Relaxed structures from a DFT study of B on Ga's site in Ga2O3 (R-3c)

They can include metastable forms and reference structures, such as a clean host or a free molecule. Learned potentials proposed many of the starting structures, and made any amorphous part.

A periodic cell (BGa31O48), relaxed in DD-RSH-CAM:
80
Lattice="-4.9855 -8.6352 0 -9.971 0 0 -4.9855 -2.8784 -8.9624" pbc="T T T"
Ga -9.993 -8.66 -8.686
Ga -12.47 -4.285 -8.686
Ga -7.442 -4.327 -8.686
Ga -14.955 -8.636 -8.647
O -9.222 -10.324 -7.883
O -14.297 -4.118 -7.883
O -6.385 -2.826 -7.882
O -13.906 -10.087 -7.845
O -16.733 -8.814 -7.844
O -11.712 -8.776 -7.836
O -9.227 -7.101 -7.833
O -14.221 -7.001 -7.843
O -6.481 -5.758 -7.838
O -11.503 -5.729 -7.835
O -9.175 -4.44 -7.833
B -4.982 -2.878 -7.84
O -11.713 -2.735 -7.837
Ga -12.484 -7.172 -6.999
Ga -7.486 -7.23 -6.999
Ga -9.935 -2.871 -6.999
Ga -17.488 -10.178 -6.371
Ga -12.355 -10.061 -6.371
Ga -9.969 -5.759 -6.418
Ga -15.021 -5.675 -6.371
O -15.686 -10.218 -5.612
O -8.254 -8.556 -5.633
O -13.222 -8.483 -5.612
O -15.957 -7.214 -5.611
O -10.967 -7.173 -5.591
O -8.245 -5.917 -5.593
O -13.247 -5.85 -5.632
O -10.696 -4.19 -5.593
O -8.407 -2.874 -5.631
O -10.776 -10.123 -5.435
O -5.787 -4.277 -5.435
O -13.345 -2.879 -5.435
Ga -14.955 -8.638 -4.805
Ga -9.974 -8.615 -4.739
Ga -12.44 -4.326 -4.738
Ga -7.493 -4.335 -4.739
Ga -4.984 -2.88 -4.347
Ga -12.473 -7.195 -4.188
Ga -7.471 -7.208 -4.189
Ga -9.961 -2.871 -4.189
O -6.497 -8.657 -3.377
O -14.214 -7.312 -3.376
O -9.197 -7.321 -3.35
O -8.998 -4.308 -3.35
O -9.194 -1.301 -3.377
O -11.486 -8.582 -3.308
O -6.763 -5.659 -3.307
O -11.71 -5.64 -3.349
O -3.996 -4.332 -3.306
O -11.655 -3.028 -3.307
O -6.734 -3.007 -3.305
O -4.219 -1.298 -3.305
Ga -5.014 -5.743 -2.556
Ga -2.487 -1.474 -2.556
Ga -7.448 -1.42 -2.556
Ga -9.968 -5.758 -2.532
Ga -14.954 -8.636 -2.003
Ga -9.933 -8.664 -1.942
Ga -12.503 -4.337 -1.942
Ga -7.471 -4.274 -1.943
O -13.206 -8.745 -1.15
O -8.189 -8.755 -1.063
O -10.673 -7.082 -1.105
O -5.766 -7.072 -1.15
O -13.453 -5.802 -1.061
O -8.473 -5.707 -1.105
O -10.76 -4.49 -1.106
O -5.748 -4.453 -1.093
O -3.241 -2.759 -1.093
O -8.265 -2.721 -1.062
O -10.935 -1.461 -1.149
O -5.961 -1.432 -1.092
Ga -12.398 -7.214 -0.335
Ga -7.494 -7.134 -0.334
Ga -10.016 -2.927 -0.335
Ga -4.983 -2.88 -0.285

A periodic cell (BGa31O48, charge +1, net moment 1 μB), relaxed in DD-RSH-CAM:
80
Lattice="-4.9855 -8.6352 0 -9.971 0 0 -4.9855 -2.8784 -8.9624" pbc="T T T"
Ga -9.987 -8.669 -8.685
Ga -14.971 -8.649 -8.653
Ga -12.463 -4.286 -8.683
Ga -7.441 -4.322 -8.673
O -9.216 -10.336 -7.885
O -13.908 -10.081 -7.852
O -16.742 -8.814 -7.854
O -14.196 -7.019 -7.877
O -11.703 -8.798 -7.838
O -9.23 -7.103 -7.839
O -6.465 -5.768 -7.843
O -11.499 -5.736 -7.84
O -9.176 -4.438 -7.832
O -14.284 -4.14 -7.839
O -6.364 -2.869 -7.798
B -4.965 -2.894 -7.813
O -11.717 -2.734 -7.832
Ga -12.453 -7.194 -7.007
Ga -7.499 -7.238 -7.012
Ga -9.939 -2.866 -7.007
Ga -14.96 -5.801 -6.496
Ga -17.502 -10.184 -6.37
Ga -12.338 -10.066 -6.373
Ga -9.978 -5.75 -6.428
O -15.694 -10.218 -5.612
O -8.256 -8.552 -5.632
O -13.214 -8.488 -5.619
O -15.947 -7.22 -5.637
O -10.97 -7.169 -5.598
O -13.255 -5.857 -5.649
O -8.254 -5.905 -5.598
O -10.705 -4.182 -5.59
O -8.4 -2.875 -5.639
O -10.762 -10.144 -5.41
O -5.792 -4.35 -5.424
O -13.383 -2.876 -5.424
Ga -14.949 -8.639 -4.808
Ga -12.457 -4.327 -4.757
Ga -9.978 -8.594 -4.743
Ga -7.62 -4.325 -4.695
Ga -12.477 -7.194 -4.19
Ga -7.471 -7.208 -4.207
Ga -10.009 -2.843 -4.186
Ga -4.939 -2.784 -4.219
O -6.493 -8.642 -3.38
O -14.216 -7.307 -3.379
O -9.193 -7.303 -3.354
O -11.729 -5.626 -3.36
O -6.732 -5.618 -3.395
O -9.199 -1.295 -3.379
O -11.48 -8.575 -3.311
O -9.023 -4.28 -3.34
O -4.032 -4.313 -3.326
O -11.682 -3.014 -3.303
O -6.729 -3.005 -3.319
O -4.203 -1.262 -3.278
Ga -7.454 -1.404 -2.556
Ga -9.983 -5.755 -2.539
Ga -5.012 -5.745 -2.545
Ga -2.469 -1.448 -2.531
Ga -14.949 -8.623 -2.004
Ga -9.933 -8.65 -1.926
Ga -12.51 -4.329 -1.947
Ga -7.463 -4.253 -1.923
O -5.778 -7.068 -1.153
O -13.209 -8.745 -1.145
O -10.676 -7.074 -1.107
O -13.462 -5.799 -1.077
O -8.467 -5.695 -1.134
O -10.767 -4.493 -1.115
O -5.75 -4.453 -1.099
O -3.238 -2.753 -1.089
O -8.263 -2.71 -1.07
O -10.931 -1.444 -1.14
O -5.961 -1.432 -1.097
O -8.182 -8.747 -1.049
Ga -10.019 -2.932 -0.389
Ga -12.406 -7.213 -0.334
Ga -7.51 -7.112 -0.349
Ga -4.979 -2.879 -0.283

A periodic cell (BGa31O48, charge +2), relaxed in HSE06:
80
Lattice="-4.9855 -8.6352 0 -9.971 0 0 -4.9855 -2.8784 -8.9624" pbc="T T T"
Ga -7.532 -4.493 -8.787
Ga -14.981 -8.64 -8.657
Ga -12.385 -4.319 -8.7
Ga -9.961 -8.773 -8.642
O -13.895 -10.076 -7.858
O -16.738 -8.784 -7.866
O -9.232 -7.154 -7.866
O -14.187 -7.043 -7.883
O -11.464 -5.798 -7.865
O -6.465 -5.776 -7.886
O -11.642 -2.732 -7.884
O -9.061 -10.362 -7.791
O -11.687 -8.891 -7.789
O -9.172 -4.471 -7.844
O -14.032 -4.285 -7.76
B -4.401 -3.013 -7.144
Ga -9.923 -2.866 -7.055
Ga -12.451 -7.21 -7.011
Ga -7.508 -7.205 -7.024
O -5.907 -3.215 -6.914
Ga -17.44 -10.06 -6.451
Ga -14.944 -5.782 -6.514
Ga -10.004 -5.734 -6.437
Ga -12.385 -9.996 -6.255
O -5.89 -4.118 -5.79
O -13.592 -2.903 -5.793
O -8.441 -2.843 -5.662
O -15.724 -10.175 -5.62
O -8.239 -8.509 -5.612
O -13.25 -8.448 -5.583
O -15.952 -7.166 -5.637
O -10.988 -7.144 -5.595
O -13.267 -5.864 -5.626
O -8.272 -5.884 -5.629
O -10.765 -4.154 -5.634
O -10.806 -10.03 -5.312
Ga -14.99 -8.602 -4.775
Ga -12.525 -4.304 -4.83
Ga -7.616 -4.307 -4.758
Ga -9.964 -8.511 -4.729
Ga -12.505 -7.171 -4.158
Ga -7.475 -7.172 -4.209
Ga -10.037 -2.838 -4.22
Ga -5.042 -2.736 -4.192
O -4.079 -4.26 -3.454
O -6.507 -8.601 -3.353
O -11.757 -5.592 -3.364
O -6.737 -5.584 -3.431
O -9.051 -4.276 -3.392
O -11.77 -2.982 -3.424
O -6.77 -2.998 -3.368
O -9.248 -1.29 -3.375
O -11.509 -8.536 -3.257
O -14.249 -7.287 -3.348
O -9.195 -7.292 -3.348
O -4.202 -1.262 -3.301
Ga -10.001 -5.735 -2.56
Ga -5.019 -5.707 -2.572
Ga -7.5 -1.389 -2.57
Ga -2.476 -1.42 -2.584
Ga -12.503 -4.354 -1.98
Ga -7.487 -4.26 -1.971
Ga -9.965 -8.653 -1.912
Ga -14.962 -8.611 -1.935
O -8.486 -5.678 -1.156
O -10.77 -4.459 -1.152
O -5.776 -4.507 -1.15
O -3.287 -2.805 -1.156
O -13.222 -8.767 -1.142
O -10.678 -7.055 -1.108
O -13.478 -5.811 -1.109
O -8.25 -2.723 -1.117
O -5.947 -1.478 -1.119
O -10.96 -1.437 -1.083
O -8.19 -8.77 -1.024
O -5.8 -7.119 -1.044
Ga -12.417 -7.236 -0.356
Ga -7.57 -7.084 -0.378
Ga -9.975 -2.922 -0.391
Ga -5.018 -2.977 -0.31

A periodic cell (BGa31O48, charge +2), relaxed in DD-RSH-CAM:
80
Lattice="-4.9855 -8.6352 0 -9.971 0 0 -4.9855 -2.8784 -8.9624" pbc="T T T"
Ga -7.547 -4.514 -8.809
Ga -14.984 -8.637 -8.668
Ga -12.382 -4.318 -8.703
Ga -9.966 -8.779 -8.644
O -13.902 -10.073 -7.871
O -16.736 -8.784 -7.867
O -9.233 -7.155 -7.869
O -14.189 -7.038 -7.882
O -11.463 -5.8 -7.863
O -6.467 -5.771 -7.888
O -11.635 -2.729 -7.888
O -9.045 -10.367 -7.779
O -11.69 -8.892 -7.785
O -9.175 -4.478 -7.848
O -14.013 -4.281 -7.748
B -14.35 -3.018 -7.127
Ga -9.917 -2.866 -7.057
Ga -12.452 -7.205 -6.999
Ga -7.507 -7.207 -7.019
O -5.868 -3.216 -6.882
Ga -17.434 -10.053 -6.458
Ga -14.943 -5.782 -6.519
Ga -10.003 -5.732 -6.442
Ga -12.382 -9.98 -6.245
O -5.871 -4.118 -5.778
O -13.574 -2.901 -5.788
O -8.433 -2.838 -5.67
O -15.721 -10.177 -5.62
O -8.238 -8.503 -5.612
O -13.254 -8.443 -5.577
O -15.95 -7.164 -5.637
O -10.985 -7.14 -5.594
O -13.265 -5.865 -5.624
O -8.269 -5.881 -5.633
O -10.761 -4.151 -5.634
O -10.809 -10.023 -5.298
Ga -14.994 -8.602 -4.767
Ga -12.523 -4.305 -4.824
Ga -7.614 -4.303 -4.759
Ga -9.964 -8.508 -4.724
Ga -12.507 -7.17 -4.159
Ga -7.475 -7.171 -4.218
Ga -10.036 -2.836 -4.226
Ga -5.043 -2.73 -4.19
O -4.078 -4.261 -3.452
O -6.509 -8.6 -3.354
O -9.197 -7.29 -3.356
O -11.759 -5.591 -3.363
O -6.742 -5.582 -3.433
O -9.05 -4.277 -3.399
O -11.766 -2.981 -3.426
O -6.772 -2.997 -3.368
O -9.248 -1.287 -3.375
O -11.515 -8.537 -3.254
O -14.252 -7.286 -3.345
O -4.201 -1.259 -3.298
Ga -10.001 -5.735 -2.56
Ga -5.023 -5.704 -2.571
Ga -7.504 -1.391 -2.561
Ga -2.476 -1.421 -2.59
Ga -12.507 -4.356 -1.988
Ga -7.492 -4.257 -1.981
Ga -9.972 -8.656 -1.92
Ga -14.968 -8.612 -1.937
O -8.489 -5.679 -1.162
O -10.773 -4.463 -1.156
O -5.783 -4.511 -1.156
O -3.298 -2.817 -1.157
O -13.225 -8.769 -1.143
O -10.681 -7.054 -1.113
O -13.482 -5.816 -1.107
O -8.257 -2.724 -1.115
O -5.953 -1.478 -1.117
O -10.967 -1.446 -1.091
O -8.195 -8.774 -1.029
O -5.805 -7.123 -1.036
Ga -12.416 -7.24 -0.352
Ga -7.578 -7.085 -0.378
Ga -9.982 -2.929 -0.393
Ga -5.032 -2.985 -0.309
